Relaxed structures: Ga2Al4P3As3

In Ga2Al4P3As3, every P atom was replaced by N or Sb. Each began in the structure of Ga2Al4P3As3, and the atoms and the lattice relaxed within its symmetry.

Ga2Al4P3As3 (Cm), relaxed in PBEsol (VASP):
{"group": "Cm", "cell": {"a": 20.449, "b": 3.939, "c": 6.817, "beta": 109.43}, "sites": [["Al", "2a", 0.0019, 0, 0.9946], ["Al", "2a", 0.1668, 0.5, 0.9986], ["Al", "2a", 0.1701, 0, 0.5049], ["Al", "2a", 0.3291, 0.5, 0.495], ["As", "2a", 0.0433, 0, 0.3763], ["As", "2a", 0.3745, 0.5, 0.8731], ["As", "2a", 0.3745, 0, 0.3767], ["Ga", "2a", 0.0013, 0.5, 0.5079], ["Ga", "2a", 0.3309, 0, 0.9991], ["P", "2a", 0.0431, 0.5, 0.8761], ["P", "2a", 0.2066, 0.5, 0.3715], ["P", "2a", 0.2079, 0, 0.8763]]}

Ga2Al4N3As3 (Cm), relaxed in r2SCAN (VASP):
{"group": "Cm", "cell": {"a": 18.63, "b": 3.536, "c": 6.164, "beta": 108.92}, "sites": [["Al", "2a", 0.0177, 0, 0.9689], ["Al", "2a", 0.1669, 0.5, 0.9991], ["Al", "2a", 0.1809, 0, 0.52], ["Al", "2a", 0.3073, 0.5, 0.4725], ["As", "2a", 0.0482, 0, 0.3772], ["As", "2a", 0.371, 0, 0.3782], ["As", "2a", 0.3769, 0.5, 0.863], ["Ga", "2a", 0.0072, 0.5, 0.5518], ["Ga", "2a", 0.3155, 0, 0.9829], ["N", "2a", 0.0551, 0.5, 0.8943], ["N", "2a", 0.2011, 0, 0.8737], ["N", "2a", 0.2022, 0.5, 0.3684]]}

Ga2Al4N3As3 (Cm), relaxed in PBEsol (VASP):
{"group": "Cm", "cell": {"a": 18.706, "b": 3.519, "c": 6.141, "beta": 108.73}, "sites": [["Al", "2a", 0.0188, 0, 0.9669], ["Al", "2a", 0.1672, 0.5, 0.001], ["Al", "2a", 0.1807, 0, 0.5196], ["Al", "2a", 0.3059, 0.5, 0.4717], ["As", "2a", 0.048, 0, 0.3765], ["As", "2a", 0.3719, 0, 0.3788], ["As", "2a", 0.3779, 0.5, 0.8637], ["Ga", "2a", 0.0078, 0.5, 0.5554], ["Ga", "2a", 0.3139, 0, 0.9812], ["N", "2a", 0.0559, 0.5, 0.8956], ["N", "2a", 0.2009, 0, 0.8736], ["N", "2a", 0.201, 0.5, 0.3661]]}

Ga2Al4Sb3As3 (Cm), relaxed in r2SCAN (VASP):
{"group": "Cm", "cell": {"a": 21.801, "b": 4.195, "c": 7.26, "beta": 109.44}, "sites": [["Al", "2a", 0.1586, 0, 0.8273], ["Al", "2a", 0.1672, 0.5, 0.3317], ["Al", "2a", 0.3416, 0.5, 0.1744], ["Al", "2a", 0.4959, 0.5, 0.9807], ["As", "2a", 0.0377, 0, 0.7037], ["As", "2a", 0.3766, 0, 0.3803], ["As", "2a", 0.3768, 0.5, 0.8753], ["Ga", "2a", 0.3384, 0, 0.6751], ["Ga", "2a", 0.497, 0, 0.5085], ["Sb", "2a", 0.0389, 0.5, 0.2058], ["Sb", "2a", 0.2102, 0, 0.5483], ["Sb", "2a", 0.2109, 0.5, 0.0389]]}

Ga2Al4Sb3As3 (Cm), relaxed in PBEsol (VASP):
{"group": "Cm", "cell": {"a": 21.77, "b": 4.188, "c": 7.25, "beta": 109.44}, "sites": [["Al", "2a", 0.1585, 0, 0.8273], ["Al", "2a", 0.1672, 0.5, 0.3315], ["Al", "2a", 0.3419, 0.5, 0.1744], ["Al", "2a", 0.4959, 0.5, 0.9809], ["As", "2a", 0.0375, 0, 0.7028], ["As", "2a", 0.3766, 0, 0.3809], ["As", "2a", 0.3766, 0.5, 0.8743], ["Ga", "2a", 0.3385, 0, 0.6749], ["Ga", "2a", 0.497, 0, 0.5088], ["Sb", "2a", 0.0388, 0.5, 0.2065], ["Sb", "2a", 0.2104, 0, 0.5487], ["Sb", "2a", 0.2112, 0.5, 0.0389]]}
